Relaxed structures: CdZnO2

In CdZnO2, one Cd atom in 8 (site 2 of 2) was replaced by Ag, In or Sn. All runs used one cell of 32 atoms, in which the atoms and the lattice relaxed.

CdZnO2 (P3m1), relaxed in PBEsol (Quantum ESPRESSO):
{"group": "P3m1", "cell": {"a": 3.372, "c": 11.234}, "sites": [["Cd", "1a", 0, 0, 0.2318], ["Cd", "1c", "2/3", "1/3", 0.5074], ["O", "1a", 0, 0, 0.0364], ["O", "1a", 0, 0, 0.5894], ["O", "1c", "2/3", "1/3", 0.3146], ["O", "1c", "2/3", "1/3", 0.812], ["Zn", "1a", 0, 0, 0.7619], ["Zn", "1c", "2/3", "1/3", 0.9861]]}

Ag substituting for Cd (site 2 of 2) in CdZnO2 (P3m1), 1 in 8, spin-polarized, relaxed in PBEsol (Quantum ESPRESSO):
{"group": "P3m1", "cell": {"a": 6.701, "c": 11.326}, "sites": [["Ag", "1a", 0, 0, 0.5002], ["Cd", "1c", "2/3", "1/3", 0.768], ["Cd", "3d", 0.0005, 0.5003, 0.4928], ["Cd", "3d", 0.168, 0.336, 0.7697], ["O", "1a", 0, 0, 0.1855], ["O", "1a", 0, 0, 0.6911], ["O", "1c", "2/3", "1/3", 0.41], ["O", "1c", "2/3", "1/3", 0.9619], ["O", "3d", 0.0004, 0.5002, 0.6834], ["O", "3d", 0.1651, 0.3303, 0.4086], ["O", "3d", 0.1672, 0.3343, 0.9635], ["O", "3d", 0.5, 0.0001, 0.1875], ["Zn", "1a", 0, 0, 0.0125], ["Zn", "1c", "2/3", "1/3", 0.2391], ["Zn", "3d", 0.1657, 0.3315, 0.2378], ["Zn", "3d", 0.5003, 0.0005, 0.0147]]}

In substituting for Cd (site 2 of 2) in CdZnO2 (P3m1), 1 in 8, relaxed in PBEsol (Quantum ESPRESSO):
{"group": "P3m1", "cell": {"a": 6.748, "c": 11.192}, "sites": [["Cd", "1c", "2/3", "1/3", 0.7716], ["Cd", "3d", 0.163, 0.326, 0.7679], ["Cd", "3d", 0.5012, 0.0023, 0.4961], ["In", "1a", 0, 0, 0.4817], ["O", "1a", 0, 0, 0.1915], ["O", "1a", 0, 0, 0.6664], ["O", "1c", "2/3", "1/3", 0.4108], ["O", "1c", "2/3", "1/3", 0.9685], ["O", "3d", 0.001, 0.5005, 0.6878], ["O", "3d", 0.0012, 0.5006, 0.1899], ["O", "3d", 0.1627, 0.3254, 0.4124], ["O", "3d", 0.1661, 0.3323, 0.9652], ["Zn", "1a", 0, 0, 0.0144], ["Zn", "1c", "2/3", "1/3", 0.2368], ["Zn", "3d", 0.0006, 0.5003, 0.013], ["Zn", "3d", 0.1676, 0.3352, 0.2346]]}

Sn substituting for Cd (site 2 of 2) in CdZnO2 (P3m1), 1 in 8, relaxed in PBEsol (Quantum ESPRESSO):
{"group": "P3m1", "cell": {"a": 6.728, "c": 11.261}, "sites": [["Cd", "1c", "2/3", "1/3", 0.7717], ["Cd", "3d", 0.1583, 0.3166, 0.7699], ["Cd", "3d", 0.5006, 0.0013, 0.5008], ["O", "1a", 0, 0, 0.1905], ["O", "1a", 0, 0, 0.6544], ["O", "1c", "2/3", "1/3", 0.4141], ["O", "1c", "2/3", "1/3", 0.9682], ["O", "3d", 0.0053, 0.5027, 0.6906], ["O", "3d", 0.1609, 0.3218, 0.4093], ["O", "3d", 0.167, 0.334, 0.9684], ["O", "3d", 0.5004, 0.0008, 0.1901], ["Sn", "1a", 0, 0, 0.4755], ["Zn", "1a", 0, 0, 0.0122], ["Zn", "1c", "2/3", "1/3", 0.2404], ["Zn", "3d", 0.168, 0.3361, 0.2297], ["Zn", "3d", 0.5005, 0.0009, 0.0129]]}
